Relaxed structures: In3GaPAs3

In In3GaPAs3, every In atom was replaced by Al or Sb. Each began in the structure of In3GaPAs3, and the atoms and the lattice relaxed within its symmetry.

Al3GaPAs3 (Pmm2), relaxed in PBEsol (VASP):
{"group": "Pmm2", "cell": {"a": 3.974, "b": 7.953, "c": 5.62}, "sites": [["Al", "1d", 0.5, 0.5, 0.7465], ["Al", "2g", 0, 0.2425, 0.2454], ["As", "1b", 0, 0.5, 0.0016], ["As", "2h", 0.5, 0.2459, 0.5], ["Ga", "1c", 0.5, 0, 0.7622], ["P", "1a", 0, 0, 0.9988]]}

Sb3GaPAs3 (Pmm2), held on the lattice of In3GaPAs3, relaxed in PBEsol (VASP):
{"group": "Pmm2", "cell": {"a": 4.176, "b": 8.42, "c": 5.923}, "sites": [["As", "1b", 0, 0.5, 0.139], ["As", "2h", 0.5, 0.2677, 0.5051], ["Ga", "1c", 0.5, 0, 0.6748], ["P", "1a", 0, 0, 0.8665], ["Sb", "1d", 0.5, 0.5, 0.8515], ["Sb", "2g", 0, 0.1783, 0.2291]]}
